Relaxed structures: CrMoNi8

In CrMoNi8, every Mo atom was replaced by V or Re. Each began in the structure of CrMoNi8, and the atoms and the lattice relaxed within its symmetry.

CrMoNi8 (P4/m), relaxed in LDA (VASP):
{"group": "P4/m", "cell": {"a": 5.528, "c": 3.444}, "sites": [["Cr", "1d", 0.5, 0.5, 0.5], ["Mo", "1a", 0, 0, 0], ["Ni", "4j", 0.205, 0.4035, 0], ["Ni", "4k", 0.1045, 0.696, 0.5]]}

VCrNi8 (P4/m), relaxed in BEEF-vdW (VASP):
{"group": "P4/m", "cell": {"a": 5.641, "c": 3.504}, "sites": [["Cr", "1d", 0.5, 0.5, 0.5], ["Ni", "4j", 0.2031, 0.4018, 0], ["Ni", "4k", 0.1021, 0.7005, 0.5], ["V", "1a", 0, 0, 0]]}

VCrNi8 (P4/m), relaxed in LDA (VASP):
{"group": "P4/m", "cell": {"a": 5.482, "c": 3.41}, "sites": [["Cr", "1d", 0.5, 0.5, 0.5], ["Ni", "4j", 0.2028, 0.4021, 0], ["Ni", "4k", 0.1021, 0.6998, 0.5], ["V", "1a", 0, 0, 0]]}

CrReNi8 (P4/m), relaxed in PBEsol (our DFT code):
{"group": "P4/m", "cell": {"a": 5.558, "c": 3.482}, "sites": [["Cr", "1d", 0.5, 0.5, 0.5], ["Ni", "4j", 0.2053, 0.4004, 0], ["Ni", "4k", 0.1035, 0.6988, 0.5], ["Re", "1a", 0, 0, 0]]}

CrReNi8 (P4/m), relaxed in BEEF-vdW (VASP):
{"group": "P4/m", "cell": {"a": 5.655, "c": 3.543}, "sites": [["Cr", "1d", 0.5, 0.5, 0.5], ["Ni", "4j", 0.2054, 0.4003, 0], ["Ni", "4k", 0.1034, 0.6995, 0.5], ["Re", "1a", 0, 0, 0]]}

CrReNi8 (P4/m), relaxed in LDA (VASP):
{"group": "P4/m", "cell": {"a": 5.509, "c": 3.451}, "sites": [["Cr", "1d", 0.5, 0.5, 0.5], ["Ni", "4j", 0.2056, 0.4011, 0], ["Ni", "4k", 0.104, 0.6979, 0.5], ["Re", "1a", 0, 0, 0]]}

CrReNi8 (P4/m), relaxed in HSE06 (our DFT code):
{"group": "P4/m", "cell": {"a": 5.547, "c": 3.495}, "sites": [["Cr", "1d", 0.5, 0.5, 0.5], ["Ni", "4j", 0.2063, 0.4011, 0], ["Ni", "4k", 0.1035, 0.7005, 0.5], ["Re", "1a", 0, 0, 0]]}
